Relaxed structures: Cd6SSe4Te

In Cd6SSe4Te, one Cd atom in 18 (next to 1 S, 2 Se and 1 Te) was replaced by Al or In. All runs used one cell of 36 atoms, in which the atoms and the lattice relaxed.

Cd6SSe4Te (P1), relaxed in r2SCAN:
36
Lattice="4.1271 -3.0809 8.2664 -2.7519 6.1616 8.2666 -6.8801 -9.2433 0.0006" pbc="T T T"
Cd -4.728 -6.05 0.72
Cd -0.706 -0.025 2.208
Se -5.495 -4.628 2.821
Cd -3.382 -3.165 3.475
S -1.376 -4.631 4.133
S -1.376 1.531 4.133
Cd -6.25 -6.246 4.793
Cd 0.629 -3.165 4.792
Se -4.137 -7.709 5.447
Se -4.137 -1.547 5.446
Cd -2.047 -6.187 6.059
Cd -2.046 -0.025 6.059
Se -6.874 -4.619 6.824
Se 0.005 -1.538 6.823
Cd -4.905 -9.131 7.547
Cd -4.904 -2.97 7.547
Te -2.753 -10.776 8.267
Te -2.752 -4.615 8.267
Te -2.752 1.547 8.267
Cd -0.6 -2.969 8.986
Cd -0.6 3.193 8.986
Se -5.51 -7.7 9.71
Se 1.369 -4.619 9.71
Se -5.51 -1.538 9.71
Cd -3.459 -6.187 10.475
Cd -3.458 -0.025 10.475
Se -1.368 -1.547 11.087
Se -1.367 4.615 11.087
Cd -6.134 -3.165 11.741
Cd 0.745 -0.084 11.741
S -4.129 -4.631 12.4
Cd -2.123 -3.165 13.059
Se -0.009 1.534 13.713
Cd -4.799 -6.187 14.325
Se -2.747 -1.538 15.09
Cd -0.777 0.112 15.814

Cd6SSe4Te (P1), relaxed in PBEsol:
36
Lattice="4.0902 -3.0539 8.1923 -2.7267 6.1074 8.1922 -6.8188 -9.1626 0.0005" pbc="T T T"
Cd -4.688 -5.998 0.713
Cd -0.702 -0.023 2.188
Se -5.448 -4.587 2.796
Cd -3.351 -3.139 3.444
S -1.364 -4.59 4.096
S -1.364 1.518 4.096
Cd -6.196 -6.194 4.749
Cd 0.622 -3.139 4.749
Se -4.098 -7.64 5.398
Se -4.097 -1.532 5.397
Cd -2.026 -6.131 6.005
Cd -2.026 -0.023 6.004
Se -6.811 -4.579 6.763
Se 0.007 -1.524 6.763
Cd -4.858 -9.052 7.48
Cd -4.858 -2.944 7.479
Te -2.728 -10.683 8.193
Te -2.728 -4.575 8.193
Te -2.727 1.533 8.193
Cd -0.598 -2.943 8.905
Cd -0.597 3.164 8.905
Se -5.462 -7.633 9.622
Se 1.356 -4.579 9.622
Se -5.462 -1.525 9.622
Cd -3.43 -6.131 10.38
Cd -3.429 -0.023 10.38
Se -1.357 -1.533 10.988
Se -1.357 4.575 10.987
Cd -6.078 -3.14 11.636
Cd 0.74 -0.085 11.636
S -4.092 -4.591 12.289
Cd -2.105 -3.14 12.941
Se -0.007 1.522 13.59
Cd -4.753 -6.131 14.197
Se -2.72 -1.525 14.955
Cd -0.767 0.11 15.672

Cd6SSe4Te (P1), relaxed in r2SCAN+D3(BJ):
36
Lattice="4.1045 -3.0642 8.2209 -2.7367 6.1281 8.2209 -6.8422 -9.1931 0.0005" pbc="T T T"
Cd -4.701 -6.014 0.715
Cd -0.702 -0.026 2.196
Se -5.465 -4.603 2.807
Cd -3.362 -3.15 3.456
S -1.369 -4.606 4.111
S -1.369 1.523 4.11
Cd -6.217 -6.214 4.766
Cd 0.625 -3.15 4.766
Se -4.114 -7.667 5.415
Se -4.114 -1.539 5.415
Cd -2.036 -6.154 6.025
Cd -2.036 -0.025 6.025
Se -6.835 -4.594 6.784
Se 0.007 -1.529 6.784
Cd -4.879 -9.079 7.507
Cd -4.878 -2.95 7.507
Te -2.737 -10.717 8.222
Te -2.737 -4.589 8.221
Te -2.737 1.54 8.221
Cd -0.596 -2.95 8.935
Cd -0.595 3.179 8.935
Se -5.481 -7.658 9.658
Se 1.36 -4.594 9.658
Se -5.481 -1.53 9.658
Cd -3.439 -6.154 10.417
Cd -3.439 -0.026 10.417
Se -1.36 -1.539 11.027
Se -1.36 4.59 11.027
Cd -6.099 -3.15 11.677
Cd 0.743 -0.086 11.676
S -4.106 -4.606 12.332
Cd -2.112 -3.15 12.987
Se -0.009 1.526 13.636
Cd -4.773 -6.154 14.247
Se -2.73 -1.53 15.005
Cd -0.774 0.114 15.727

Al substituting for Cd (next to 1 S, 2 Se and 1 Te) in Cd6SSe4Te (P1), 1 in 18, relaxed in r2SCAN:
36
Lattice="4.1292 -3.0654 8.261 -2.761 6.1654 8.278 -6.8689 -9.2148 -0.0135" pbc="T T T"
Cd -4.768 -6.017 0.751
Cd -0.73 -0.074 2.252
Se -5.501 -4.601 2.877
Cd -3.354 -3.142 3.444
S -1.36 -4.629 4.064
S -1.447 1.387 4.324
Cd 0.601 -3.139 4.745
Cd -6.25 -6.231 4.851
Se -4.135 -7.712 5.414
Se -3.939 -1.405 5.468
Cd -2.034 -6.186 5.993
Al -2.031 -0.011 6.043
Se -0.159 -1.399 6.732
Se -6.848 -4.54 6.821
Cd -4.94 -9.051 7.544
Cd -4.855 -2.908 7.547
Te -2.693 1.48 8.125
Te -2.75 -4.624 8.225
Te -2.82 -10.723 8.31
Cd -0.629 -2.95 8.941
Cd -0.551 3.19 8.963
Se 1.359 -4.602 9.651
Se -5.531 -1.501 9.688
Se -5.496 -7.685 9.752
Cd -3.453 -0.038 10.429
Cd -3.45 -6.142 10.491
Se -1.351 -1.534 11.061
Se -1.361 4.606 11.055
Cd -6.096 -3.155 11.718
Cd 0.71 -0.06 11.815
S -4.077 -4.582 12.424
Cd -2.083 -3.103 13.076
Se -0.031 1.609 13.745
Cd -4.794 -6.097 14.364
Se -2.76 -1.526 15.107
Cd -0.786 0.11 15.786

Al substituting for Cd (next to 1 S, 2 Se and 1 Te) in Cd6SSe4Te (P1), 1 in 18, relaxed in PBEsol:
36
Lattice="4.0944 -3.0372 8.19 -2.7348 6.1111 8.2062 -6.8094 -9.1335 -0.0154" pbc="T T T"
Cd -4.73 -5.966 0.741
Cd -0.724 -0.068 2.232
Se -5.454 -4.562 2.848
Cd -3.325 -3.116 3.411
S -1.349 -4.587 4.03
S -1.426 1.393 4.268
Cd 0.597 -3.114 4.703
Cd -6.193 -6.177 4.807
Se -4.093 -7.642 5.367
Se -3.923 -1.405 5.414
Cd -2.014 -6.126 5.943
Al -2.012 -0.01 5.989
Se -0.138 -1.4 6.681
Se -6.786 -4.501 6.761
Cd -4.892 -8.973 7.477
Cd -4.809 -2.883 7.483
Te -2.671 1.476 8.067
Te -2.791 -10.63 8.233
Te -2.726 -4.584 8.154
Cd -0.626 -2.925 8.864
Cd -0.547 3.163 8.887
Se 1.348 -4.557 9.569
Se -5.483 -1.487 9.604
Se -5.446 -7.615 9.663
Cd -3.424 -0.034 10.339
Cd -3.419 -6.086 10.399
Se -1.341 -1.519 10.965
Se -1.347 4.569 10.961
Cd -6.04 -3.128 11.617
Cd 0.706 -0.059 11.71
S -4.041 -4.543 12.314
Cd -2.068 -3.075 12.963
Se -0.024 1.595 13.625
Cd -4.747 -6.044 14.238
Se -2.733 -1.508 14.978
Cd -0.773 0.112 15.65

Al substituting for Cd (next to 1 S, 2 Se and 1 Te) in Cd6SSe4Te (P1), 1 in 18, relaxed in r2SCAN+D3(BJ):
36
Lattice="4.1062 -3.0485 8.2149 -2.7456 6.1301 8.2313 -6.8305 -9.1628 -0.013" pbc="T T T"
Cd -4.743 -5.979 0.748
Cd -0.726 -0.072 2.243
Se -5.473 -4.575 2.864
Cd -3.336 -3.126 3.425
S -1.352 -4.603 4.04
S -1.439 1.381 4.298
Cd 0.597 -3.123 4.722
Cd -6.221 -6.201 4.822
Se -4.113 -7.67 5.38
Se -3.918 -1.4 5.435
Cd -2.024 -6.154 5.956
Al -2.02 -0.011 6.012
Se -0.154 -1.392 6.694
Se -6.809 -4.514 6.78
Cd -4.915 -8.996 7.502
Cd -4.829 -2.888 7.502
Te -2.677 1.473 8.083
Te -2.734 -4.598 8.175
Te -2.806 -10.661 8.267
Cd -0.622 -2.931 8.887
Cd -0.546 3.175 8.912
Se 1.35 -4.576 9.6
Se -5.502 -1.493 9.634
Se -5.467 -7.642 9.7
Cd -3.431 -6.106 10.43
Cd -3.432 -0.04 10.371
Se -1.342 -1.527 10.999
Se -1.354 4.579 10.994
Cd -6.06 -3.142 11.65
Cd 0.71 -0.062 11.752
S -4.053 -4.558 12.355
Cd -2.069 -3.09 13.003
Se -0.03 1.6 13.67
Cd -4.768 -6.062 14.287
Se -2.744 -1.519 15.022
Cd -0.782 0.109 15.7

In substituting for Cd (next to 1 S, 2 Se and 1 Te) in Cd6SSe4Te (P1), 1 in 18, relaxed in r2SCAN:
36
Lattice="4.1495 -3.0936 8.3019 -2.758 6.1704 8.2916 -6.909 -9.265 0.0024" pbc="T T T"
Cd -4.752 -6.064 0.734
Cd -0.701 -0.041 2.205
Se -5.518 -4.627 2.832
Cd -3.374 -3.195 3.468
S -1.375 -4.656 4.155
S -1.383 1.535 4.158
Cd -6.251 -6.242 4.814
Cd 0.636 -3.191 4.787
Se -4.152 -7.731 5.464
Se -4.154 -1.555 5.467
Cd -2.053 -6.213 6.085
In -2.037 -0.044 6.074
Se -6.908 -4.625 6.84
Se 0.019 -1.554 6.863
Cd -4.897 -9.136 7.584
Cd -4.935 -2.993 7.596
Te -2.761 -10.806 8.309
Te -2.76 -4.627 8.294
Te -2.768 1.551 8.303
Cd -0.57 3.212 9.007
Cd -0.592 -3.012 9.052
Se -5.526 -7.715 9.742
Se 1.397 -4.65 9.748
Se -5.535 -1.546 9.747
Cd -3.467 -6.2 10.513
Cd -3.474 -0.065 10.531
Se -1.36 -1.558 11.135
Se -1.367 4.613 11.119
Cd -6.154 -3.186 11.779
Cd 0.742 -0.064 11.775
S -4.142 -4.647 12.442
Cd -2.15 -3.165 13.109
Se 0.001 1.539 13.765
Cd -4.811 -6.197 14.374
Se -2.757 -1.557 15.155
Cd -0.801 0.111 15.846

In substituting for Cd (next to 1 S, 2 Se and 1 Te) in Cd6SSe4Te (P1), 1 in 18, relaxed in PBEsol:
36
Lattice="4.114 -3.0652 8.2304 -2.7326 6.1145 8.2195 -6.8461 -9.1793 0.0008" pbc="T T T"
Cd -4.716 -6.009 0.727
Cd -0.697 -0.041 2.187
Se -5.47 -4.584 2.808
Cd -3.339 -3.168 3.434
S -1.362 -4.614 4.117
S -1.369 1.523 4.118
Cd 0.63 -3.163 4.741
Cd -6.194 -6.187 4.773
Se -4.11 -7.66 5.414
Se -4.119 -1.546 5.415
Cd -2.031 -6.155 6.03
In -2.019 -0.04 6.031
Se -6.843 -4.578 6.779
Se 0.028 -1.544 6.804
Cd -4.849 -9.05 7.517
Cd -4.883 -2.964 7.532
Te -2.737 -10.707 8.237
Te -2.734 -4.588 8.222
Te -2.747 1.548 8.242
Cd -0.562 3.183 8.927
Cd -0.591 -2.984 8.971
Se -5.474 -7.644 9.657
Se 1.384 -4.607 9.66
Se -5.487 -1.531 9.661
Cd -3.435 -6.141 10.423
Cd -3.443 -0.064 10.438
Se -1.348 -1.543 11.036
Se -1.353 4.572 11.02
Cd -6.094 -3.158 11.675
Cd 0.738 -0.066 11.675
S -4.1 -4.602 12.335
Cd -2.127 -3.135 12.995
Se 0.006 1.528 13.644
Cd -4.763 -6.134 14.25
Se -2.73 -1.543 15.025
Cd -0.79 0.112 15.704

In substituting for Cd (next to 1 S, 2 Se and 1 Te) in Cd6SSe4Te (P1), 1 in 18, relaxed in r2SCAN+D3(BJ):
36
Lattice="4.1272 -3.0772 8.2569 -2.7419 6.1347 8.2448 -6.8712 -9.2135 0.003" pbc="T T T"
Cd -4.725 -6.027 0.73
Cd -0.697 -0.04 2.194
Se -5.488 -4.601 2.817
Cd -3.353 -3.18 3.451
S -1.367 -4.632 4.134
S -1.374 1.528 4.132
Cd -6.217 -6.21 4.786
Cd 0.632 -3.176 4.762
Se -4.129 -7.689 5.433
Se -4.133 -1.55 5.436
In -2.025 -0.046 6.041
Cd -2.042 -6.181 6.053
Se -6.87 -4.6 6.8
Se 0.024 -1.548 6.826
Cd -4.87 -9.084 7.543
Cd -4.91 -2.975 7.555
Te -2.745 -4.601 8.249
Te -2.745 -10.746 8.265
Te -2.754 1.543 8.259
Cd -0.586 -2.995 9.002
Cd -0.568 3.196 8.955
Se -5.497 -7.672 9.689
Se 1.389 -4.627 9.698
Se -5.506 -1.539 9.695
Cd -3.447 -6.168 10.455
Cd -3.453 -0.066 10.473
Se -1.352 -1.551 11.075
Se -1.359 4.585 11.059
Cd -6.119 -3.172 11.713
Cd 0.741 -0.067 11.708
S -4.118 -4.623 12.373
Cd -2.138 -3.152 13.036
Se 0.004 1.528 13.688
Cd -4.784 -6.163 14.295
Se -2.739 -1.551 15.07
Cd -0.796 0.112 15.759
